Relaxed structures: SnGeSeTe

The amount of Br in SnGeSeTe was varied, by putting it in place of one Se atom in cells of 28 and 16 atoms. In each cell the atoms and the lattice relaxed.

Br substituting for Se in SnGeSeTe (R3m), 14.3% Br, relaxed in PBE (VASP):
{"group": "R3", "cell": {"a": 11.271, "c": 21.893}, "sites": [["Br", "3a", 0, 0, 0.1036], ["Ge", "3a", 0, 0, 0.8607], ["Ge", "9b", 0.0466, 0.8111, 0.5265], ["Ge", "9b", 0.1372, 0.4163, 0.8598], ["Se", "9b", 0.0468, 0.8089, 0.7719], ["Se", "9b", 0.1442, 0.4295, 0.1052], ["Sn", "3a", 0, 0, 0.3698], ["Sn", "9b", 0.0527, 0.7936, 0.0318], ["Sn", "9b", 0.1418, 0.4292, 0.3703], ["Te", "3a", 0, 0, 0.5962], ["Te", "9b", 0.0488, 0.81, 0.2613], ["Te", "9b", 0.1451, 0.4292, 0.5965]]}

Br substituting for Se in SnGeSeTe (R3m), 25% Br, relaxed in PBE (VASP):
{"group": "R3m", "cell": {"a": 8.434, "c": 22.671}, "sites": [["Br", "3a", 0, 0, 0.2502], ["Ge", "3a", 0, 0, 0.4964], ["Ge", "9b", 0.1677, 0.3355, 0.8297], ["Se", "9b", 0.001, 0.5005, 0.2524], ["Sn", "3a", 0, 0, 0.9869], ["Sn", "9b", 0.1798, 0.3595, 0.3239], ["Te", "3a", 0, 0, 0.7619], ["Te", "9b", 0.0003, 0.5001, 0.7622]]}
